Crystal record: Sc4Zr3O12 (R-3)

This crystal was modelled from La4Ti3O12 (R-3) by replacing La by Sc, then replacing Ti by Zr.

How was it computed?
We optimised the atoms and lattice with plane-wave PBE in Quantum ESPRESSO, keeping the symmetry. We then ran the hybrid HSE06 (our DFT code) on the result. For comparison we relaxed it with the machine-learned potential SevenNet-0+D3(BJ).

Computing times, on virtual CPUs of a shared Intel Xeon (Granite Rapids) server
Method | k-points | One run
PBE (Quantum ESPRESSO) | 5×5×5 | 3 min on 8 CPUs
r2SCAN (VASP) | 5×5×5 | not given
HSE06 (our DFT code) | 3×3×3 | not given
SevenNet-0+D3(BJ) | n/a | under 1 s on 1 CPU
One run is the wall time to compute the 19-atom cell from scratch, at fixed geometry with those k-points, plus any analysis of its bands, orbitals and charges, which differs between methods.

The HSE06 k-mesh misses a band edge, which was reached by a step of 0.12 eV along the PBE bands.

Where are the atoms?
data_Sc4Zr3O12
_symmetry_space_group_name_H-M 'R-3'
_symmetry_Int_Tables_number 148
_cell_length_a 5.388
_cell_length_b 5.388
_cell_length_c 27.793
_cell_angle_alpha 90
_cell_angle_beta 90
_cell_angle_gamma 120
loop_
_atom_site_label
_atom_site_fract_x
_atom_site_fract_y
_atom_site_fract_z
O1 0.0128 0.3054 0.2081
O2 0.0215 0.3341 0.0438
Zr1 0 0 0
Zr2 0 0 0.4195
Sc1 0 0 0.1535
Sc2 0 0 0.2634

What does the calculation predict?
Property | Method and value
Band gap (eV) | PBE gives 3.90, HSE06 gives 5.57
Formation energy (eV/atom) | PBE gives −3.422, SevenNet-0+D3(BJ) gives −3.497
Volume per atom (Å³) | PBE gives 12.26, SevenNet-0+D3(BJ) gives 12.18
Bulk modulus (GPa) | SevenNet-0+D3(BJ) gives 171

In PBE the gap is indirect; the valence edge is mainly O p; the conduction edge is mainly Sc d and Zr d. The force field rigid-ion Morse disagrees on the bulk modulus, giving 229 GPa.

What is known of its stability?
At 0 K, SevenNet-0+D3(BJ) finds no imaginary vibration in a supercell of 76 atoms.